Tetragonal W3Ru2Ni from first principles

This crystal was derived from W3Ir2Rh (P4/mmm) by replacing Rh by Ni, then replacing Ir by Ru.

We optimised the atoms and lattice with plane-wave r2SCAN in our DFT code, keeping the symmetry. For comparison we relaxed it with the hybrid HSE06 (our DFT code), PBEsol (our DFT code) and the machine-learned potential PET-OMat-S.

Computing times, on virtual CPUs of a shared AMD EPYC server
Method | k-points | One run
r2SCAN (our DFT code) | 14×14×3 | 39 s on 1 CPU
PBEsol (our DFT code) | 14×14×3 | 29 s on 1 CPU
r2SCAN+rVV10 (our DFT code) | 14×14×3 | 26 s on 1 CPU
MS-B86bl (VASP) | 14×14×3 | not given
HSE03 (our DFT code) | 11×11×3 | 31 s on 4 CPUs
HSE06 (our DFT code) | 11×11×3 | 30 s on 4 CPUs
PET-OMat-S | n/a | under 1 s on 1 CPU
One run is the wall time to compute the 6-atom cell from scratch, at fixed geometry with those k-points, plus any analysis of its bands, orbitals and charges, which differs between methods.

r2SCAN: This metal's shear constants change too much with the k-mesh or smearing to give. The properties listed below are for a state with no moment on Ni. HSE06 tends to make a metal's bands too wide and its moments too large, so a GGA is often nearer to measurement. The density of states is a broadened average over interpolated bands, and can be 20% or more from the value at the Fermi level itself.

The crystal is tetragonal, P4/mmm (No. 123), with a = 2.744 Å, c = 11.328 Å. Its sites are Ni 1d (1/2, 1/2, 1/2); W 1a (0, 0, 0), 2g (0, 0, 0.3395); Ru 2h (1/2, 1/2, 0.1718).

Property | r2SCAN | HSE06 | PBEsol | PET-OMat-S
Formation energy (eV/atom) | 0.113 | 0.150 | 0.070 | 0.074
Volume per atom (Å³) | 14.22 | 14.08 | 14.05 | 14.49
Bulk modulus (GPa) | 304 | 311 | 309 | 269
Density of states at E_F (states/eV per atom) | 0.88 | 0.62 | 0.91 | n/a
Shear modulus (GPa) | n/a | 132 | 139 | 110
Debye temperature from elasticity (K) | n/a | 396 | 407 | 364
Highest phonon at Γ (cm⁻¹) | n/a | 219 | 231 | 207

It has no band gap in r2SCAN, and the states at the Fermi level are mainly W d and Ru d. It has none in HSE03 or HSE06 either.

At 0 K, PBEsol finds no imaginary vibration at the zone centre. In r2SCAN it is unstable against its elements.